Relaxed structures: Ti3C2Si

In Ti3C2Si, every Si atom was replaced by Al or Ge. Each began in the structure of Ti3C2Si, and the atoms and the lattice relaxed within its symmetry.

Ti3C2Ge (P63/mmc), relaxed in PBE (Quantum ESPRESSO):
{"group": "P6_3/mmc", "cell": {"a": 3.096, "c": 17.901}, "sites": [["C", "4f", "1/3", "2/3", 0.0716], ["Ge", "2b", 0, 0, 0.25], ["Ti", "2a", 0, 0, 0], ["Ti", "4f", "1/3", "2/3", 0.6322]]}
